Computed properties of La4H3F9 (Cm)

La4H3F9 was built from NpF3 (P63/mmc) by replacing Np by La, then replacing 25% of the F by H in an ordered pattern.

Method
Our DFT code relaxed the cell in HSE06, with our DFT code's soft PAW datasets, plane waves to 420 eV, Gaussian smearing of 0.02 eV. A copy was also relaxed with r2SCAN (our DFT code).

Computing times, on virtual CPUs of a shared AMD EPYC server
Method | k-points | One run
HSE06 (our DFT code) | 6×6×6 | 1.7 min on 8 CPUs
r2SCAN (our DFT code) | 6×6×6 | 3.6 min on 1 CPU
DD-r2SCANH (VASP) | 3×3×3 | not given
One run is the wall time to compute the 16-atom cell from scratch, at fixed geometry with those k-points, plus any analysis of its bands, orbitals and charges, which differs between methods. One run of DD-r2SCANH (VASP) leaves out the run for its permittivity.

A machine-learned potential finds that this structure, once disturbed, distorts and gains at least 5 meV per atom.

Structure
data_La4H3F9
_symmetry_space_group_name_H-M 'Cm'
_symmetry_Int_Tables_number 8
_cell_length_a 16.312
_cell_length_b 4.066
_cell_length_c 7.307
_cell_angle_alpha 90
_cell_angle_beta 116.36
_cell_angle_gamma 90
loop_
_atom_site_label
_atom_site_fract_x
_atom_site_fract_y
_atom_site_fract_z
H1 0.5449 0 0.895
H2 0.0387 0 0.3453
F1 0.7087 0 0.0069
F2 0.2117 0 0.5737
F3 0.605 0 0.6074
F4 0.1406 0 0.1487
F5 0.8583 0 0.8511
F6 0.3909 0 0.3875
H3 0.2933 0 0.9942
F7 0.7877 0 0.4312
F8 0.4561 0 0.1044
F9 0.9632 0 0.6543
La1 0.8715 0 0.1913
La2 0.3795 0 0.701
La3 0.1293 0 0.8079
La4 0.6205 0 0.3001

Properties
Band gap (eV): HSE06 gives 5.95, r2SCAN gives 4.37
Formation energy (eV/atom): HSE06 gives −3.388, r2SCAN gives −3.509
Volume per atom (Å³): HSE06 gives 13.57, r2SCAN gives 13.52

The hybrid DD-r2SCANH in the program VASP disagrees on the band gap, giving 7.59 eV.

Stability
At 0 K, the machine-learned potential PET-MAD-S 1.6 finds it unstable, with imaginary vibration in a supercell of 32 atoms (down to 52i cm⁻¹).